Relaxed structures: TiIrGe

The crystal structure of TiIrGe was changed from Pnma to P-62m or P-6m2. The composition was held, and the atoms and the lattice relaxed within each structure's symmetry.

TiIrGe (Pnma), relaxed in r2SCAN (our DFT code):
{"group": "Pnma", "cell": {"a": 6.294, "b": 3.944, "c": 7.363}, "sites": [["Ge", "4c", 0.2403, 0.75, 0.6208], ["Ir", "4c", 0.1534, 0.25, 0.4389], ["Ti", "4c", 0.0273, 0.25, 0.8119]]}

TiIrGe (Pnma), relaxed in PBEsol (our DFT code):
{"group": "Pnma", "cell": {"a": 6.229, "b": 3.935, "c": 7.344}, "sites": [["Ge", "4c", 0.2431, 0.75, 0.6216], ["Ir", "4c", 0.1535, 0.25, 0.4405], ["Ti", "4c", 0.028, 0.25, 0.8113]]}

TiIrGe (Pnma), relaxed in TM (VASP):
{"group": "Pnma", "cell": {"a": 6.25, "b": 3.94, "c": 7.36}, "sites": [["Ge", "4c", 0.2404, 0.75, 0.6211], ["Ir", "4c", 0.1536, 0.25, 0.4395], ["Ti", "4c", 0.0267, 0.25, 0.8124]]}

TiIrGe (Pnma), relaxed in HSE06 (our DFT code):
{"group": "Pnma", "cell": {"a": 6.288, "b": 3.923, "c": 7.33}, "sites": [["Ge", "4c", 0.2427, 0.75, 0.6184], ["Ir", "4c", 0.1502, 0.25, 0.4369], ["Ti", "4c", 0.0272, 0.25, 0.8088]]}

TiIrGe (Pnma), relaxed in HISS (our DFT code):
{"group": "Pnma", "cell": {"a": 6.272, "b": 3.899, "c": 7.302}, "sites": [["Ge", "4c", 0.2432, 0.75, 0.6174], ["Ir", "4c", 0.1485, 0.25, 0.4353], ["Ti", "4c", 0.0272, 0.25, 0.8077]]}

TiIrGe (Pnma), relaxed in LDA (SIESTA):
{"group": "Pnma", "cell": {"a": 6.186, "b": 3.921, "c": 7.338}, "sites": [["Ge", "4c", 0.2483, 0.75, 0.6201], ["Ir", "4c", 0.152, 0.25, 0.4399], ["Ti", "4c", 0.0299, 0.25, 0.8084]]}

TiIrGe (P-62m), unstable to distortion according to a learned potential, relaxed in TM (VASP):
{"group": "P-62m", "cell": {"a": 6.392, "c": 3.84}, "sites": [["Ge", "1a", 0, 0, 0], ["Ge", "2d", "1/3", "2/3", 0.5], ["Ir", "3g", 0, 0.7506, 0.5], ["Ti", "3f", 0, 0.4248, 0]]}

TiIrGe (P-62m), unstable to distortion according to a learned potential, relaxed in HSE06 (our DFT code):
{"group": "P-62m", "cell": {"a": 6.375, "c": 3.855}, "sites": [["Ge", "1a", 0, 0, 0], ["Ge", "2d", "1/3", "2/3", 0.5], ["Ir", "3g", 0, 0.7492, 0.5], ["Ti", "3f", 0, 0.4281, 0]]}

TiIrGe (P-6m2), relaxed in PBEsol (our DFT code):
{"group": "P-6m2", "cell": {"a": 4.241, "c": 2.838}, "sites": [["Ge", "1f", "2/3", "1/3", 0.5], ["Ir", "1d", "1/3", "2/3", 0.5], ["Ti", "1a", 0, 0, 0]]}

TiIrGe (P-6m2), relaxed in TM (VASP):
{"group": "P-6m2", "cell": {"a": 4.256, "c": 2.837}, "sites": [["Ge", "1f", "2/3", "1/3", 0.5], ["Ir", "1d", "1/3", "2/3", 0.5], ["Ti", "1a", 0, 0, 0]]}

TiIrGe (P-6m2), relaxed in HSE06 (our DFT code):
{"group": "P-6m2", "cell": {"a": 4.248, "c": 2.84}, "sites": [["Ge", "1f", "2/3", "1/3", 0.5], ["Ir", "1d", "1/3", "2/3", 0.5], ["Ti", "1a", 0, 0, 0]]}

TiIrGe (P-6m2), relaxed in HISS (our DFT code):
{"group": "P-6m2", "cell": {"a": 4.237, "c": 2.819}, "sites": [["Ge", "1f", "2/3", "1/3", 0.5], ["Ir", "1d", "1/3", "2/3", 0.5], ["Ti", "1a", 0, 0, 0]]}
